Relaxed structures: WTi4C5

The amount of P in WTi4C5 was varied, by putting it in place of one C atom (site 2 of 3) in cells of 30 and 10 atoms. In each cell the atoms and the lattice relaxed.

WTi4C5 (R-3m), relaxed in PBEsol (VASP):
{"group": "R-3m", "cell": {"a": 3.038, "c": 37.393}, "sites": [["C", "3a", 0, 0, 0], ["C", "6c", 0, 0, 0.2003], ["C", "6c", 0, 0, 0.3999], ["Ti", "6c", 0, 0, 0.0992], ["Ti", "6c", 0, 0, 0.3003], ["W", "3b", 0, 0, 0.5]]}

WTi4C5 (R-3m), relaxed in LAK (VASP):
{"group": "R-3m", "cell": {"a": 3.08, "c": 37.899}, "sites": [["C", "3a", 0, 0, 0], ["C", "6c", 0, 0, 0.1999], ["C", "6c", 0, 0, 0.4001], ["Ti", "6c", 0, 0, 0.0993], ["Ti", "6c", 0, 0, 0.3003], ["W", "3b", 0, 0, 0.5]]}

P substituting for C (site 2 of 3) in WTi4C5 (R-3m), 6.67% P, relaxed in PBEsol (VASP):
{"group": "C2/m", "cell": {"a": 5.318, "b": 9.211, "c": 12.699, "beta": 98.03}, "sites": [["C", "4g", 0, 0.3333, 0], ["C", "4i", 0.102, 0.5, 0.796], ["C", "4i", 0.1997, 0, 0.5987], ["C", "8j", 0.097, 0.165, 0.796], ["C", "8j", 0.1995, 0.3333, 0.5988], ["P", "2a", 0, 0, 0], ["Ti", "4i", 0.1008, 0, 0.302], ["Ti", "4i", 0.1816, 0.5, 0.1072], ["Ti", "8j", 0.101, 0.3333, 0.3025], ["Ti", "8j", 0.2129, 0.1771, 0.1071], ["W", "2d", 0, 0.5, 0.5], ["W", "4h", 0, 0.167, 0.5]]}

P substituting for C (site 2 of 3) in WTi4C5 (R-3m), 6.67% P, relaxed in PBE (SIESTA):
{"group": "C2/m", "cell": {"a": 5.375, "b": 9.308, "c": 12.834, "beta": 98.03}, "sites": [["C", "4g", 0, "1/3", 0], ["C", "4i", 0.1018, 0.5, 0.7959], ["C", "4i", 0.1997, 0, 0.5987], ["C", "8j", 0.0971, 0.1651, 0.7959], ["C", "8j", 0.1994, 0.3333, 0.5984], ["P", "2a", 0, 0, 0], ["Ti", "4i", 0.1005, 0, 0.3015], ["Ti", "4i", 0.1814, 0.5, 0.1071], ["Ti", "8j", 0.1011, 0.3334, 0.3028], ["Ti", "8j", 0.2129, 0.1771, 0.1072], ["W", "2d", 0, 0.5, 0.5], ["W", "4h", 0, 0.1657, 0.5]]}

P substituting for C (site 2 of 3) in WTi4C5 (R-3m), 20% P, relaxed in PBEsol (VASP):
10
Lattice="1.548 2.6812 0 -1.548 2.6812 0 0 -1.7875 13.115" pbc="T T T"
P 0 0 0
Ti 0 3.575 1.735
C 0 1.787 2.84
Ti 0 0 4.114
C 0 3.575 5.334
W 0 1.787 6.558
C 0 0 7.781
Ti 0 3.575 9.001
C 0 1.787 10.275
Ti 0 0 11.38

P substituting for C (site 2 of 3) in WTi4C5 (R-3m), 20% P, relaxed in LAK (VASP):
10
Lattice="1.5727 2.7239 0 -1.5727 2.7239 0 0 -1.816 13.2478" pbc="T T T"
P 0 0 0
Ti 0 3.632 1.74
C 0 1.816 2.86
Ti 0 0 4.153
C 0 3.632 5.395
W 0 1.816 6.624
C 0 0 7.852
Ti 0 3.632 9.095
C 0 1.816 10.388
Ti 0 0 11.508

P substituting for C (site 2 of 3) in WTi4C5 (R-3m), 20% P, relaxed in PBE (SIESTA):
10
Lattice="1.5653 2.7112 0 -1.5653 2.7112 0 0 -1.8075 13.2523" pbc="T T T"
P 0 0 0
Ti 0 3.615 1.755
C 0 1.807 2.868
Ti 0 0 4.158
C 0 3.615 5.393
W 0 1.807 6.626
C 0 0 7.859
Ti 0 3.615 9.095
C 0 1.807 10.384
Ti 0 0 11.497
